Relaxed structures: YAsO3

In YAsO3, every Y atom was replaced by Sc, Ga or La. Each began in the structure of YAsO3, and the atoms and the lattice relaxed within its symmetry.

YAsO3 (R3m), relaxed in r2SCAN+D3(BJ)-ATM (our DFT code):
{"group": "R3m", "cell": {"a": 6.088, "c": 8.039}, "sites": [["As", "3a", 0, 0, 0.3624], ["O", "9b", 0.1924, 0.3849, 0.9037], ["Y", "3a", 0, 0, 0.0043]]}

ScAsO3 (R3m), relaxed in r2SCAN+D3(BJ)-ATM (our DFT code):
{"group": "R3m", "cell": {"a": 5.739, "c": 7.569}, "sites": [["As", "3a", 0, 0, 0.3718], ["O", "9b", 0.1858, 0.3715, 0.8994], ["Sc", "3a", 0, 0, 0.0077]]}

GaAsO3 (R3m), unstable to distortion according to a learned potential, relaxed in r2SCAN+D3(BJ)-ATM (our DFT code):
{"group": "R3m", "cell": {"a": 5.441, "c": 7.219}, "sites": [["As", "3a", 0, 0, 0.3832], ["Ga", "3a", 0, 0, 0.0063], ["O", "9b", 0.1812, 0.3623, 0.8961]]}

LaAsO3 (R3m), relaxed in LDA (our DFT code):
{"group": "R3m", "cell": {"a": 6.416, "c": 7.946}, "sites": [["As", "3a", 0, 0, 0.3645], ["La", "3a", 0, 0, 0.9885], ["O", "9b", 0.1989, 0.3978, 0.9083]]}

LaAsO3 (R3m), relaxed in r2SCAN+D3(BJ)-ATM (our DFT code):
{"group": "R3m", "cell": {"a": 6.478, "c": 8.131}, "sites": [["As", "3a", 0, 0, 0.3614], ["La", "3a", 0, 0, 0.9888], ["O", "9b", 0.1994, 0.3989, 0.9092]]}

ScAsO3 (R3m), held on the lattice of YAsO3, relaxed in r2SCAN (our DFT code):
{"group": "R3m", "cell": {"a": 6.095, "c": 8.115}, "sites": [["As", "3a", 0, 0, 0.3586], ["O", "9b", 0.1871, 0.3742, 0.9046], ["Sc", "3a", 0, 0, 0.0055]]}

ScAsO3 (R3m), held on the lattice of YAsO3, relaxed in PBEsol (VASP):
{"group": "R3m", "cell": {"a": 6.078, "c": 8.048}, "sites": [["As", "3a", 0, 0, 0.3615], ["O", "9b", 0.1861, 0.3721, 0.9035], ["Sc", "3a", 0, 0, 0.006]]}

ScAsO3 (R3m), held on the lattice of YAsO3, relaxed in LDA (our DFT code):
{"group": "R3m", "cell": {"a": 6.033, "c": 7.865}, "sites": [["As", "3a", 0, 0, 0.3631], ["O", "9b", 0.1868, 0.3736, 0.903], ["Sc", "3a", 0, 0, 0.0057]]}

ScAsO3 (R3m), held on the lattice of YAsO3, relaxed in r2SCAN+D3(BJ)-ATM (our DFT code):
{"group": "R3m", "cell": {"a": 6.088, "c": 8.039}, "sites": [["As", "3a", 0, 0, 0.36], ["O", "9b", 0.1873, 0.3747, 0.9041], ["Sc", "3a", 0, 0, 0.0056]]}
